Relaxed structures: In4GaPAs4

In In4GaPAs4, every Ga atom was replaced by B or Al. Each began in the structure of In4GaPAs4, and the atoms and the lattice relaxed within its symmetry.

In4GaPAs4 (Imm2), relaxed in AM05 (VASP):
{"group": "Imm2", "cell": {"a": 4.213, "b": 4.223, "c": 29.944}, "sites": [["As", "2b", 0, 0.5, 0.1993], ["As", "2b", 0, 0.5, 0.408], ["As", "2b", 0, 0.5, 0.5951], ["As", "2b", 0, 0.5, 0.8036], ["Ga", "2a", 0, 0, 0.4526], ["In", "2a", 0, 0, 0.043], ["In", "2a", 0, 0, 0.2514], ["In", "2a", 0, 0, 0.6471], ["In", "2a", 0, 0, 0.8556], ["P", "2b", 0, 0.5, 0.9942]]}

In4GaPAs4 (Imm2), relaxed in optPBE-vdW (VASP):
{"group": "Imm2", "cell": {"a": 4.289, "b": 4.299, "c": 30.5}, "sites": [["As", "2b", 0, 0.5, 0.1993], ["As", "2b", 0, 0.5, 0.408], ["As", "2b", 0, 0.5, 0.5951], ["As", "2b", 0, 0.5, 0.8036], ["Ga", "2a", 0, 0, 0.4527], ["In", "2a", 0, 0, 0.043], ["In", "2a", 0, 0, 0.2514], ["In", "2a", 0, 0, 0.647], ["In", "2a", 0, 0, 0.8556], ["P", "2b", 0, 0.5, 0.9943]]}

In4GaPAs4 (Imm2), relaxed in r2SCAN+rVV10 (our DFT code):
{"group": "Imm2", "cell": {"a": 4.198, "b": 4.208, "c": 29.879}, "sites": [["As", "2a", 0, 0, 0.1994], ["As", "2a", 0, 0, 0.4081], ["As", "2a", 0, 0, 0.5952], ["As", "2a", 0, 0, 0.8036], ["Ga", "2b", 0, 0.5, 0.4525], ["In", "2b", 0, 0.5, 0.043], ["In", "2b", 0, 0.5, 0.2514], ["In", "2b", 0, 0.5, 0.6471], ["In", "2b", 0, 0.5, 0.8556], ["P", "2a", 0, 0, 0.994]]}

In4GaPAs4 (Imm2), relaxed in LDA (CP2K):
{"group": "Imm2", "cell": {"a": 4.175, "b": 4.186, "c": 29.68}, "sites": [["As", "2b", 0, 0.5, 0.1993], ["As", "2b", 0, 0.5, 0.4081], ["As", "2b", 0, 0.5, 0.5951], ["As", "2b", 0, 0.5, 0.8036], ["Ga", "2a", 0, 0, 0.4526], ["In", "2a", 0, 0, 0.043], ["In", "2a", 0, 0, 0.2514], ["In", "2a", 0, 0, 0.6471], ["In", "2a", 0, 0, 0.8556], ["P", "2b", 0, 0.5, 0.9941]]}

In4BPAs4 (Imm2), unstable to distortion according to a learned potential, relaxed in PBEsol (our DFT code):
{"group": "Imm2", "cell": {"a": 4.024, "b": 4.054, "c": 29.725}, "sites": [["As", "2a", 0, 0, 0.1994], ["As", "2a", 0, 0, 0.4184], ["As", "2a", 0, 0, 0.5903], ["As", "2a", 0, 0, 0.8087], ["B", "2b", 0, 0.5, 0.4528], ["In", "2b", 0, 0.5, 0.0354], ["In", "2b", 0, 0.5, 0.2537], ["In", "2b", 0, 0.5, 0.6444], ["In", "2b", 0, 0.5, 0.8629], ["P", "2a", 0, 0, 0.9841]]}

In4BPAs4 (Imm2), unstable to distortion according to a learned potential, relaxed in HSE06 (our DFT code):
{"group": "Imm2", "cell": {"a": 4.04, "b": 4.058, "c": 29.944}, "sites": [["As", "2a", 0, 0, 0.1994], ["As", "2a", 0, 0, 0.4168], ["As", "2a", 0, 0, 0.5911], ["As", "2a", 0, 0, 0.8079], ["B", "2b", 0, 0.5, 0.4522], ["In", "2b", 0, 0.5, 0.0368], ["In", "2b", 0, 0.5, 0.2535], ["In", "2b", 0, 0.5, 0.645], ["In", "2b", 0, 0.5, 0.8618], ["P", "2a", 0, 0, 0.9855]]}

In4BPAs4 (Imm2), unstable to distortion according to a learned potential, relaxed in HISS (our DFT code):
{"group": "Imm2", "cell": {"a": 4.014, "b": 4.034, "c": 29.762}, "sites": [["As", "2b", 0, 0.5, 0.1995], ["As", "2b", 0, 0.5, 0.4164], ["As", "2b", 0, 0.5, 0.5913], ["As", "2b", 0, 0.5, 0.8077], ["B", "2a", 0, 0, 0.4522], ["In", "2a", 0, 0, 0.0371], ["In", "2a", 0, 0, 0.2534], ["In", "2a", 0, 0, 0.6451], ["In", "2a", 0, 0, 0.8615], ["P", "2b", 0, 0.5, 0.9859]]}

In4BPAs4 (Imm2), unstable to distortion according to a learned potential, relaxed in LDA (CP2K):
{"group": "Imm2", "cell": {"a": 3.998, "b": 4.031, "c": 29.539}, "sites": [["As", "2b", 0, 0.5, 0.1995], ["As", "2b", 0, 0.5, 0.4183], ["As", "2b", 0, 0.5, 0.5903], ["As", "2b", 0, 0.5, 0.8087], ["B", "2a", 0, 0, 0.4528], ["In", "2a", 0, 0, 0.0354], ["In", "2a", 0, 0, 0.2537], ["In", "2a", 0, 0, 0.6444], ["In", "2a", 0, 0, 0.8629], ["P", "2b", 0, 0.5, 0.9841]]}

In4AlPAs4 (Imm2), relaxed in r2SCAN (our DFT code):
{"group": "Imm2", "cell": {"a": 4.218, "b": 4.23, "c": 29.917}, "sites": [["Al", "2a", 0, 0, 0.4525], ["As", "2b", 0, 0.5, 0.1994], ["As", "2b", 0, 0.5, 0.4086], ["As", "2b", 0, 0.5, 0.595], ["As", "2b", 0, 0.5, 0.8038], ["In", "2a", 0, 0, 0.0428], ["In", "2a", 0, 0, 0.2515], ["In", "2a", 0, 0, 0.6471], ["In", "2a", 0, 0, 0.8559], ["P", "2b", 0, 0.5, 0.9934]]}

In4AlPAs4 (Imm2), relaxed in PBEsol (our DFT code):
{"group": "Imm2", "cell": {"a": 4.208, "b": 4.219, "c": 29.768}, "sites": [["Al", "2b", 0, 0.5, 0.4527], ["As", "2a", 0, 0, 0.1993], ["As", "2a", 0, 0, 0.4086], ["As", "2a", 0, 0, 0.5949], ["As", "2a", 0, 0, 0.8038], ["In", "2b", 0, 0.5, 0.0427], ["In", "2b", 0, 0.5, 0.2515], ["In", "2b", 0, 0.5, 0.647], ["In", "2b", 0, 0.5, 0.8559], ["P", "2a", 0, 0, 0.9935]]}

In4AlPAs4 (Imm2), relaxed in AM05 (VASP):
{"group": "Imm2", "cell": {"a": 4.218, "b": 4.228, "c": 29.845}, "sites": [["Al", "2b", 0, 0.5, 0.4527], ["As", "2a", 0, 0, 0.1993], ["As", "2a", 0, 0, 0.4085], ["As", "2a", 0, 0, 0.595], ["As", "2a", 0, 0, 0.8038], ["In", "2b", 0, 0.5, 0.0427], ["In", "2b", 0, 0.5, 0.2515], ["In", "2b", 0, 0.5, 0.647], ["In", "2b", 0, 0.5, 0.8559], ["P", "2a", 0, 0, 0.9936]]}

In4AlPAs4 (Imm2), relaxed in optPBE-vdW (VASP):
{"group": "Imm2", "cell": {"a": 4.279, "b": 4.295, "c": 30.415}, "sites": [["Al", "2a", 0, 0, 0.4528], ["As", "2b", 0, 0.5, 0.1993], ["As", "2b", 0, 0.5, 0.4091], ["As", "2b", 0, 0.5, 0.5947], ["As", "2b", 0, 0.5, 0.8041], ["In", "2a", 0, 0, 0.0423], ["In", "2a", 0, 0, 0.2516], ["In", "2a", 0, 0, 0.6468], ["In", "2a", 0, 0, 0.8563], ["P", "2b", 0, 0.5, 0.9931]]}

In4AlPAs4 (Imm2), relaxed in r2SCAN+rVV10 (our DFT code):
{"group": "Imm2", "cell": {"a": 4.203, "b": 4.214, "c": 29.797}, "sites": [["Al", "2a", 0, 0, 0.4525], ["As", "2b", 0, 0.5, 0.1994], ["As", "2b", 0, 0.5, 0.4086], ["As", "2b", 0, 0.5, 0.595], ["As", "2b", 0, 0.5, 0.8038], ["In", "2a", 0, 0, 0.0428], ["In", "2a", 0, 0, 0.2515], ["In", "2a", 0, 0, 0.6471], ["In", "2a", 0, 0, 0.8559], ["P", "2b", 0, 0.5, 0.9934]]}

In4AlPAs4 (Imm2), relaxed in HSE06 (our DFT code):
{"group": "Imm2", "cell": {"a": 4.219, "b": 4.23, "c": 29.901}, "sites": [["Al", "2a", 0, 0, 0.4526], ["As", "2b", 0, 0.5, 0.1994], ["As", "2b", 0, 0.5, 0.4085], ["As", "2b", 0, 0.5, 0.595], ["As", "2b", 0, 0.5, 0.8038], ["In", "2a", 0, 0, 0.0428], ["In", "2a", 0, 0, 0.2515], ["In", "2a", 0, 0, 0.6471], ["In", "2a", 0, 0, 0.8559], ["P", "2b", 0, 0.5, 0.9936]]}

In4AlPAs4 (Imm2), relaxed in HISS (our DFT code):
{"group": "Imm2", "cell": {"a": 4.193, "b": 4.203, "c": 29.703}, "sites": [["Al", "2b", 0, 0.5, 0.4525], ["As", "2a", 0, 0, 0.1994], ["As", "2a", 0, 0, 0.4082], ["As", "2a", 0, 0, 0.5952], ["As", "2a", 0, 0, 0.8036], ["In", "2b", 0, 0.5, 0.043], ["In", "2b", 0, 0.5, 0.2514], ["In", "2b", 0, 0.5, 0.6472], ["In", "2b", 0, 0.5, 0.8556], ["P", "2a", 0, 0, 0.9938]]}

In4AlPAs4 (Imm2), relaxed in LDA (CP2K):
{"group": "Imm2", "cell": {"a": 4.18, "b": 4.19, "c": 29.582}, "sites": [["Al", "2b", 0, 0.5, 0.4526], ["As", "2a", 0, 0, 0.1994], ["As", "2a", 0, 0, 0.4087], ["As", "2a", 0, 0, 0.595], ["As", "2a", 0, 0, 0.8038], ["In", "2b", 0, 0.5, 0.0427], ["In", "2b", 0, 0.5, 0.2515], ["In", "2b", 0, 0.5, 0.647], ["In", "2b", 0, 0.5, 0.8559], ["P", "2a", 0, 0, 0.9934]]}
